Sc6Ga2AlInN10 (Amm2)

This crystal was built from Sc3GaAlN5 (I4mm; itself made from ScN by substitution) by replacing 50% of the Al by In in an ordered pattern.

How was it computed?
The geometry is from r2SCAN (VASP, 520 eV cutoff) under symmetry constraints. Single-point runs followed with the hybrid HSE03 (VASP). Values from PBEsol (VASP) follow a separate relaxation.

Computing times, on virtual CPUs of a shared Intel Xeon server
Method | k-points | One run
r2SCAN (VASP) | 5×5×5 | 3.7 min on 8 CPUs
PBEsol (VASP) | 5×5×5 | 4.9 min on 4 CPUs
HSE03 (VASP) | 3×3×3 | 13 min on 16 CPUs
One run is the wall time to compute the 20-atom cell from scratch, at fixed geometry with those k-points, plus any analysis of its bands, orbitals and charges, which differs between methods.

What does the calculation predict?
Method | Band gap (eV) | Formation energy (eV/atom) | Volume per atom (Å³) | Harmonic-mean electron mass (m_e)
r2SCAN | 0.74 | −1.416 | 10.99 | 0.313
HSE03 | 1.13 | n/a | n/a | n/a
PBEsol | 0.24 | −1.322 | 10.82 | n/a

In r2SCAN the gap is indirect; the valence edge is mainly N p; the conduction edge is mainly Sc d.

What is known of its stability?
At 0 K, the machine-learned potential PET-OMat-S+D3(BJ) finds it unstable, with imaginary vibration at the zone centre (down to 88i cm⁻¹). Its r2SCAN energy of mixing from Sc3GaAlN5 and Sc3GaInN5 in the I4mm structure is +10 meV/atom.

Where are the atoms?
The crystal is orthorhombic (Amm2). Its primitive cell in POSCAR format:
Sc6Ga2AlInN10
1.0
3.1474 3.1474 0
-3.146 3.146 0
1.5737 1.5737 11.0945
N In Al Sc Ga
10 1 1 6 2
Direct
0.4007 0.5 0.1986
0.9 0 0.2
0.3034 0 0.3932
0.8025 0.5 0.395
0.2039 0.5 0.5921
0.694 0 0.6119
0.0995 0 0.801
0.5995 0.5 0.8009
0.9929 0.5 0.0143
0.506 0 0.9881
0.0991 0.5 0.8018
0.5993 0 0.8014
0.9985 0 0.003
0.4986 0.5 0.0028
0.3028 0.5 0.3944
0.8033 0 0.3933
0.1985 0 0.603
0.6989 0.5 0.6021
0.3987 0 0.2027
0.8999 0.5 0.2002